Crystal record: YZrSb2 (R-3m)

This crystal was built from YZrP2 (R-3m) by replacing P by Sb.

How was it computed?
We optimised the atoms and lattice with plane-wave r2SCAN in our DFT code, keeping the symmetry. For comparison we relaxed it with the hybrid HSE06 (our DFT code), PBEsol (our DFT code) and the machine-learned potential PET-OMAD-S.

Computing times, on virtual CPUs of a shared AMD EPYC server
Method | k-points | One run
r2SCAN (our DFT code) | 12×12×12 | 93 s on 1 CPU
r2SCAN (VASP) | 12×12×12 | not given
PBEsol (our DFT code) | 12×12×12 | 72 s on 1 CPU
r2SCAN+SOC (our DFT code) | 12×12×12 | 2.3 min on 2 CPUs
TM (VASP) | 12×12×12 | not given
HSE06 (our DFT code) | 10×10×10 | 31 s on 12 CPUs
PET-OMAD-S | n/a | under 1 s on 1 CPU
One run is the wall time to compute the 4-atom cell from scratch, at fixed geometry with those k-points, plus any analysis of its bands, orbitals and charges, which differs between methods.

The Fermi velocity is from interpolated bands, which at times puts it 10 to 20% too low. HSE06 tends to make a metal's bands too wide and its moments too large, so a GGA is often nearer to measurement. The density of states is a broadened average over interpolated bands, and can be 20% or more from the value at the Fermi level itself.

What does the calculation predict?
Property | r2SCAN | HSE06 | PBEsol | PET-OMAD-S
Formation energy (eV/atom) | −1.057 | −1.051 | −0.915 | −0.925
Volume per atom (Å³) | 27.14 | 26.74 | 26.09 | 26.00
Bulk modulus (GPa) | n/a | n/a | 82 | 83
Density of states at E_F (states/eV per atom) | 0.53 | 0.46 | 0.53 | n/a
Shear modulus (GPa) | n/a | n/a | 41 | 38
Debye temperature from elasticity (K) | n/a | n/a | 276 | 266
Highest phonon at Γ (cm⁻¹) | 196 | 202 | 204 | 199
Mean Fermi velocity (10⁵ m/s) | 4.9 | 5.7 | 4.9 | n/a

It has no band gap in r2SCAN, and the states at the Fermi level are mainly Zr d. It has none in HSE06 either.

What is known of its stability?
At 0 K, r2SCAN finds no imaginary vibration at the zone centre.

Where are the atoms?
data_YZrSb2
_symmetry_space_group_name_H-M 'R-3m'
_symmetry_Int_Tables_number 166
_cell_length_a 4.231
_cell_length_b 4.231
_cell_length_c 21.007
_cell_angle_alpha 90
_cell_angle_beta 90
_cell_angle_gamma 120
loop_
_atom_site_label
_atom_site_fract_x
_atom_site_fract_y
_atom_site_fract_z
Sb1 0 0 0.2454
Y1 0 0 0
Zr1 0 0 0.5